Computed properties of LiScZrCoCu2Al3 (Pm)

LiScZrCoCu2Al3 was modelled from Sc2ZrCoCu2Al3 (Amm2) by replacing 50% of the Sc by Li in an ordered pattern.

We optimised the atoms and lattice with plane-wave r2SCAN in our DFT code, keeping the symmetry. For comparison we relaxed it with the hybrid HSE06 (our DFT code), PBEsol (our DFT code) and the hybrid HISS+SOC (our DFT code).

Computing times, on virtual CPUs of a shared AMD EPYC server
Method | k-points | One run
r2SCAN (our DFT code) | 8×5×5 | 1.7 min on 1 CPU
r2SCAN (GPAW) | 8×5×5 | not given
PBEsol (our DFT code) | 8×5×5 | 67 s on 1 CPU
r2SCAN+rVV10 (our DFT code) | 8×5×5 | 65 s on 1 CPU
HSE06 (our DFT code) | 8×5×5 | 2 min on 4 CPUs
HISS+SOC (our DFT code) | 8×5×5 | 6.2 min on 16 CPUs
One run is the wall time to compute the 9-atom cell from scratch, at fixed geometry with those k-points, plus any analysis of its bands, orbitals and charges, which differs between methods.

The properties listed below are for a state with no moment on Co. HSE06 tends to make a metal's bands too wide and its moments too large, so a GGA is often nearer to measurement. HISS+SOC tends to make a metal's bands too wide and its moments too large, so a GGA is often nearer to measurement. HISS is a doubly range-separated hybrid on PBE, with exact exchange only at middle range. The density of states is a broadened average over interpolated bands, and can be 20% or more from the value at the Fermi level itself.

Property | Method and value
Formation energy (eV/atom) | r2SCAN gives −0.322, HSE06 gives −0.274, PBEsol gives −0.334
Volume per atom (Å³) | r2SCAN gives 15.71, HSE06 gives 15.81, PBEsol gives 15.46, HISS+SOC gives 15.75
Density of states within 0.4 eV of E_F (states/eV per atom) | r2SCAN gives 0.66, HSE06 gives 0.52, PBEsol gives 0.72, HISS+SOC gives 0.49

It has no band gap in r2SCAN. It has none in HSE06 or HISS+SOC either.

At 0 K, the machine-learned potential PET-OMat-S finds no imaginary vibration in a supercell of 72 atoms.

{"space_group": "Pm (No. 6)", "abc_angstrom": [6.336, 3.903, 6.414], "angles": [90, 116.94, 90], "sites": [["Al", "1b", 0.9599, 0.5, 0.003], ["Al", "1b", 0.2027, 0.5, 0.7566], ["Al", "1b", 0.4353, 0.5, 0.2326], ["Li", "1a", 0.7966, 0, 0.5914], ["Sc", "1a", 0.2076, 0, 0.41], ["Co", "1a", 0.1913, 0, 0.9893], ["Cu", "1b", 0.5541, 0.5, 0.6615], ["Cu", "1b", 0.863, 0.5, 0.35], ["Zr", "1a", 0.6097, 0, 0.0057]]}